Relaxed structures: Sr3CaAl8

One point defect at a time was put into Sr3CaAl8: Al vacancy (site 1 of 4); Al vacancy (site 2 of 4); Sr vacancy (next to 12 Al, 3 Ca and 1 Sr). The perfect cell has 36 atoms. Its lattice was held, and the atoms relaxed.

Sr3CaAl8 (Cm), relaxed in r2SCAN:
{"group": "Cm", "cell": {"a": 10.017, "b": 5.783, "c": 10.058, "beta": 109.39}, "sites": [["Al", "2a", 0.187, 0.5, 0.0609], ["Al", "2a", 0.1871, 0, 0.5615], ["Al", "2a", 0.436, 0.5, 0.3079], ["Al", "2a", 0.4378, 0, 0.8144], ["Al", "4b", 0.1859, 0.2498, 0.3079], ["Al", "4b", 0.1884, 0.2495, 0.8143], ["Ca", "2a", 0.3741, 0, 0.1229], ["Sr", "2a", 0.0003, 0, 0.0002], ["Sr", "2a", 0.3741, 0.5, 0.6232], ["Sr", "2a", 0.4995, 0, 0.498]]}

A neutral Al vacancy (site 1 of 4) in Sr3CaAl8 (Cm), 36-atom cell, relaxed in r2SCAN:
35
Lattice="-8.6749 5.0085 0 -8.6749 -5.0085 0 -2.8916 1.6695 9.4874" pbc="T T T"
Sr -5.779 -0.072 0.002
Sr -17.285 0.033 0.002
Sr -11.637 0.041 0.013
Al -11.56 -3.33 0.58
Al -8.679 1.659 0.58
Ca -8.736 -1.634 1.166
Ca -5.787 3.267 1.19
Ca -11.506 3.378 1.19
Al -11.579 -1.669 2.904
Al -10.127 0.846 2.904
Al -7.219 0.844 2.915
Al -4.342 0.829 2.918
Al -1.449 0.821 2.915
Al -8.672 3.345 2.918
Al -5.772 -1.698 2.994
Al -15.874 0.839 2.994
Al -13.013 0.835 3.019
Sr -8.671 -1.672 4.627
Sr -14.458 -1.668 4.727
Sr -11.567 3.338 4.727
Al -17.334 0.033 5.321
Al -11.564 -0.001 5.321
Al -5.804 -0.03 5.321
Sr -8.676 1.675 5.908
Sr -2.897 1.668 5.908
Sr -14.454 1.667 5.996
Al -10.124 -0.833 7.597
Al -7.249 -0.837 7.614
Al -17.358 1.688 7.614
Al -5.768 1.663 7.744
Al -13.007 4.2 7.747
Al -10.107 4.164 7.744
Al -7.249 4.156 7.747
Al -13.012 -0.827 7.758
Al -11.573 1.665 7.758

A neutral Al vacancy (site 1 of 4) in Sr3CaAl8 (Cm), 36-atom cell, relaxed in PBEsol:
35
Lattice="-8.6123 4.9723 0 -8.6123 -4.9723 0 -2.8708 1.6574 9.4118" pbc="T T T"
Sr -5.737 -0.063 0.001
Sr -17.168 0.028 0.001
Sr -11.545 0.036 0.012
Al -11.477 -3.307 0.575
Al -8.616 1.648 0.575
Ca -8.666 -1.626 1.155
Ca -11.43 3.35 1.178
Ca -5.745 3.251 1.178
Al -11.494 -1.655 2.887
Al -10.055 0.837 2.887
Al -7.168 0.835 2.895
Al -4.311 0.824 2.899
Al -1.437 0.817 2.895
Al -8.611 3.322 2.899
Al -5.733 -1.687 2.955
Al -15.759 0.836 2.955
Al -12.926 0.833 2.977
Sr -8.605 -1.661 4.599
Sr -14.353 -1.653 4.686
Sr -11.487 3.312 4.686
Al -17.213 0.025 5.28
Al -11.481 -0.001 5.281
Al -5.758 -0.023 5.28
Sr -14.353 1.657 5.942
Sr -8.614 1.66 5.863
Sr -2.873 1.658 5.863
Al -10.043 -0.832 7.559
Al -7.199 -0.834 7.574
Al -17.231 1.679 7.574
Al -12.916 -0.822 7.689
Al -11.488 1.652 7.689
Al -5.728 1.651 7.675
Al -10.035 4.135 7.675
Al -7.195 4.129 7.68
Al -12.915 4.166 7.68

A neutral Al vacancy (site 2 of 4) in Sr3CaAl8 (Cm), 36-atom cell, relaxed in r2SCAN:
35
Lattice="-8.6749 5.0085 0 -8.6749 -5.0085 0 -2.8916 1.6695 9.4874" pbc="T T T"
Sr -5.778 0 0.008
Sr -8.673 5.004 0.008
Al -11.552 -3.316 0.579
Al -8.688 1.645 0.579
Al -14.457 1.669 0.578
Ca -14.451 -1.666 1.165
Ca -8.683 -1.665 1.248
Ca -11.566 3.331 1.165
Al -11.575 -1.646 2.819
Al -13.014 0.836 2.801
Al -10.145 0.83 2.819
Al -5.79 -1.667 2.947
Al -15.909 0.84 2.947
Al -4.327 0.827 2.934
Al -1.458 0.817 2.936
Al -7.22 0.854 2.936
Al -8.663 3.334 2.934
Sr -14.432 -1.658 4.716
Sr -8.707 -1.651 4.728
Sr -11.563 3.31 4.716
Al -17.345 0.01 5.327
Al -5.79 -0.01 5.327
Sr -11.57 -3.32 5.925
Sr -14.436 1.657 5.91
Sr -8.694 1.663 5.925
Al -7.229 -0.831 7.697
Al -17.353 1.667 7.697
Al -5.791 1.671 7.718
Al -13.001 4.191 7.71
Al -10.126 4.179 7.718
Al -7.239 4.155 7.71
Al -12.98 -0.83 7.827
Al -10.128 -0.83 7.845
Al -11.555 1.639 7.827
Sr -14.462 1.671 9.391

A neutral Al vacancy (site 2 of 4) in Sr3CaAl8 (Cm), 36-atom cell, relaxed in PBEsol:
35
Lattice="-8.6123 4.9723 0 -8.6123 -4.9723 0 -2.8708 1.6574 9.4118" pbc="T T T"
Sr -5.739 -0.001 0.005
Sr -8.61 4.97 0.005
Al -11.472 -3.298 0.574
Al -8.622 1.64 0.574
Al -14.352 1.656 0.572
Ca -14.347 -1.654 1.157
Ca -8.62 -1.653 1.234
Ca -11.483 3.307 1.157
Al -11.489 -1.631 2.814
Al -12.913 0.826 2.799
Al -10.073 0.82 2.814
Al -5.746 -1.657 2.923
Al -15.792 0.832 2.923
Al -7.17 0.844 2.914
Al -4.297 0.822 2.91
Al -1.445 0.815 2.914
Al -8.602 3.31 2.91
Sr -14.329 -1.647 4.679
Sr -8.641 -1.641 4.692
Sr -11.479 3.288 4.679
Al -17.22 0.01 5.285
Al -5.747 -0.009 5.285
Sr -11.487 -3.298 5.878
Sr -14.335 1.647 5.862
Sr -8.629 1.653 5.878
Al -7.178 -0.825 7.637
Al -17.229 1.657 7.637
Al -7.185 4.127 7.648
Al -12.908 4.158 7.648
Al -12.886 -0.821 7.747
Al -11.474 1.625 7.747
Al -5.748 1.659 7.655
Al -10.052 4.149 7.655
Al -10.06 -0.822 7.763
Sr -14.355 1.658 9.322

A neutral Sr vacancy (next to 12 Al, 3 Ca and 1 Sr) in Sr3CaAl8 (Cm), 36-atom cell, relaxed in r2SCAN:
35
Lattice="-8.6749 5.0085 0 -8.6749 -5.0085 0 -2.8916 1.6695 9.4874" pbc="T T T"
Sr -5.78 -0.003 0.012
Sr -8.671 5.007 0.012
Al -2.895 1.647 0.565
Al -14.478 1.681 0.572
Al -8.657 1.684 0.565
Ca -14.284 -1.568 1.102
Ca -8.863 -1.561 1.095
Ca -11.567 3.137 1.102
Al -5.783 -1.687 2.928
Al -11.567 -1.645 2.918
Al -15.889 0.843 2.928
Al -13.007 0.831 2.948
Al -10.143 0.823 2.918
Al -7.232 0.839 2.904
Al -4.333 0.831 2.902
Al -1.451 0.835 2.904
Al -8.669 3.336 2.902
Sr -8.676 -1.669 4.713
Sr -11.56 3.342 4.711
Sr -5.783 3.331 4.711
Al -17.331 0.009 5.327
Al -5.782 -0.021 5.327
Al -11.583 0.009 5.365
Sr -8.672 1.674 5.906
Sr -2.894 1.664 5.906
Sr -14.464 1.673 6.094
Al -13.03 -0.849 7.737
Al -10.158 -0.814 7.737
Al -7.247 -0.843 7.737
Al -5.784 1.623 7.733
Al -17.352 1.689 7.737
Al -11.563 1.692 7.737
Al -12.992 4.168 7.734
Al -10.081 4.198 7.733
Al -7.214 4.159 7.734

A neutral Sr vacancy (next to 12 Al, 3 Ca and 1 Sr) in Sr3CaAl8 (Cm), 36-atom cell, relaxed in PBEsol:
35
Lattice="-8.6123 4.9723 0 -8.6123 -4.9723 0 -2.8708 1.6574 9.4118" pbc="T T T"
Sr -5.737 -0.003 0.012
Sr -8.608 4.97 0.012
Al -2.873 1.634 0.562
Al -14.373 1.669 0.57
Al -8.593 1.672 0.562
Ca -14.186 -1.56 1.095
Ca -8.795 -1.552 1.087
Ca -11.484 3.12 1.095
Al -5.743 -1.671 2.909
Al -11.484 -1.638 2.896
Al -15.778 0.836 2.909
Al -12.916 0.827 2.926
Al -10.065 0.82 2.896
Al -7.177 0.832 2.884
Al -4.303 0.823 2.883
Al -1.438 0.827 2.884
Al -8.606 3.315 2.883
Sr -8.613 -1.657 4.677
Sr -11.476 3.319 4.674
Sr -5.741 3.307 4.674
Al -17.207 0.009 5.284
Al -11.499 0.009 5.316
Al -5.741 -0.02 5.284
Sr -8.609 1.662 5.858
Sr -2.874 1.652 5.858
Sr -14.359 1.661 6.044
Al -12.934 -0.841 7.671
Al -10.08 -0.81 7.673
Al -7.192 -0.835 7.672
Al -5.742 1.616 7.67
Al -17.227 1.674 7.672
Al -11.48 1.677 7.671
Al -12.902 4.139 7.669
Al -7.164 4.132 7.669
Al -10.012 4.165 7.67
